YRhZn2Cd2 (Imm2)

YRhZn2Cd2 was modelled from YIrZn4 (F-43m) by replacing Ir by Rh, then replacing 50% of the Zn by Cd in an ordered pattern.

Method
VASP relaxed the cell in PBEsol, with PBE PAW potentials (Zn, Y_sv, Rh_pv, Cd), a 450 eV cutoff, Gaussian smearing of 0.02 eV. A copy was also relaxed with the machine-learned potential PET-OMat-S, r2SCAN (GPAW) and the hybrid CAM-B3LYP (VASP).

Computing times, on virtual CPUs of a shared Intel Xeon server
Method | k-points | One run
PBEsol (VASP) | 6×6×6 | not given
r2SCAN (GPAW) | 6×6×6 | 2.9 min on 8 CPUs
HSE06 (Quantum ESPRESSO) | 4×4×4 | not given
CAM-B3LYP (VASP) | 3×3×3 | not given
PET-OMat-S | n/a | under 1 s on 1 CPU
One run is the wall time to compute the 6-atom cell from scratch, at fixed geometry with those k-points, plus any analysis of its bands, orbitals and charges, which differs between methods. Semilocal runs correct the energies, forces and stresses of CAM-B3LYP (VASP) for a coarse k-mesh, and a single run's time leaves them out.

CAM-B3LYP is a long-range-corrected hybrid that was made for molecules, and leaves out a solid's screening.

Structure
data_YRhZn2Cd2
_symmetry_space_group_name_H-M 'Imm2'
_symmetry_Int_Tables_number 44
_cell_length_a 5.189
_cell_length_b 5.461
_cell_length_c 7.4
_cell_angle_alpha 90
_cell_angle_beta 90
_cell_angle_gamma 90
loop_
_atom_site_label
_atom_site_fract_x
_atom_site_fract_y
_atom_site_fract_z
Cd1 0 0.2485 0.6247
Zn1 0.2526 0 0.3809
Y1 0 0 0.0021
Rh1 0 0.5 0.2367

Properties
Method | Band gap (eV) | Formation energy (eV/atom) | Volume per atom (Å³)
PBEsol | 0.15 | −0.293 | 17.48
PET-OMat-S | n/a | −0.281 | 18.47
r2SCAN | 0.16 | −0.340 | 17.88
CAM-B3LYP | n/a | n/a | 17.94

Stability
At 0 K, PBEsol finds it unstable against strain, though PBEsol in the program GPAW finds no imaginary vibration at the zone centre.